Relaxed structures: V3Co

In V3Co, every Co atom was replaced by Ru or Rh. Each began in the structure of V3Co, and the atoms and the lattice relaxed within its symmetry.

V3Co (Pm-3n), relaxed in LDA (VASP):
{"group": "Pm-3n", "cell": {"a": 4.552}, "sites": [["Co", "2a", 0, 0, 0], ["V", "6c", 0, 0.5, 0.25]]}

V3Co (Pm-3n), relaxed in mBEEF (VASP):
{"group": "Pm-3n", "cell": {"a": 4.608}, "sites": [["Co", "2a", 0, 0, 0], ["V", "6c", 0, 0.5, 0.25]]}

V3Co (Pm-3n), relaxed in LAK (VASP):
{"group": "Pm-3n", "cell": {"a": 4.685}, "sites": [["Co", "2a", 0, 0, 0], ["V", "6c", 0, 0.5, 0.25]]}

V3Co (Pm-3n), relaxed in WC (SIESTA):
{"group": "Pm-3n", "cell": {"a": 4.595}, "sites": [["Co", "2a", 0, 0, 0], ["V", "6c", 0, 0.5, 0.25]]}

V3Ru (Pm-3n), relaxed in mBEEF (VASP):
{"group": "Pm-3n", "cell": {"a": 4.729}, "sites": [["Ru", "2a", 0, 0, 0], ["V", "6c", 0, 0.5, 0.25]]}

V3Ru (Pm-3n), relaxed in LAK (VASP):
{"group": "Pm-3n", "cell": {"a": 4.805}, "sites": [["Ru", "2a", 0, 0, 0], ["V", "6c", 0, 0.5, 0.25]]}

V3Ru (Pm-3n), relaxed in HSE06 (our DFT code):
{"group": "Pm-3n", "cell": {"a": 4.715}, "sites": [["Ru", "2a", 0, 0, 0], ["V", "6c", 0, 0.5, 0.25]]}

V3Rh (Pm-3n), relaxed in mBEEF (VASP):
{"group": "Pm-3n", "cell": {"a": 4.735}, "sites": [["Rh", "2a", 0, 0, 0], ["V", "6c", 0, 0.5, 0.25]]}

V3Rh (Pm-3n), relaxed in LAK (VASP):
{"group": "Pm-3n", "cell": {"a": 4.809}, "sites": [["Rh", "2a", 0, 0, 0], ["V", "6c", 0, 0.5, 0.25]]}

V3Rh (Pm-3n), relaxed in HSE06 (our DFT code):
{"group": "Pm-3n", "cell": {"a": 4.721}, "sites": [["Rh", "2a", 0, 0, 0], ["V", "6c", 0, 0.5, 0.25]]}

V3Rh (Pm-3n), relaxed in WC (SIESTA):
{"group": "Pm-3n", "cell": {"a": 4.733}, "sites": [["Rh", "2a", 0, 0, 0], ["V", "6c", 0, 0.5, 0.25]]}

V3Ru (Pm-3n), held on the lattice of V3Co, relaxed in r2SCAN (our DFT code):
{"group": "Pm-3n", "cell": {"a": 4.615}, "sites": [["Ru", "2a", 0, 0, 0], ["V", "6c", 0, 0.5, 0.25]]}

V3Ru (Pm-3n), held on the lattice of V3Co, relaxed in PBEsol (our DFT code):
{"group": "Pm-3n", "cell": {"a": 4.59}, "sites": [["Ru", "2a", 0, 0, 0], ["V", "6c", 0, 0.5, 0.25]]}

V3Ru (Pm-3n), held on the lattice of V3Co, relaxed in LDA (VASP):
{"group": "Pm-3n", "cell": {"a": 4.552}, "sites": [["Ru", "2a", 0, 0, 0], ["V", "6c", 0, 0.5, 0.25]]}

V3Ru (Pm-3n), held on the lattice of V3Co, relaxed in mBEEF (VASP):
{"group": "Pm-3n", "cell": {"a": 4.608}, "sites": [["Ru", "2a", 0, 0, 0], ["V", "6c", 0, 0.5, 0.25]]}

V3Ru (Pm-3n), held on the lattice of V3Co, relaxed in LAK (VASP):
{"group": "Pm-3n", "cell": {"a": 4.685}, "sites": [["Ru", "2a", 0, 0, 0], ["V", "6c", 0, 0.5, 0.25]]}

V3Ru (Pm-3n), held on the lattice of V3Co, relaxed in HSE06 (our DFT code):
{"group": "Pm-3n", "cell": {"a": 4.589}, "sites": [["Ru", "2a", 0, 0, 0], ["V", "6c", 0, 0.5, 0.25]]}
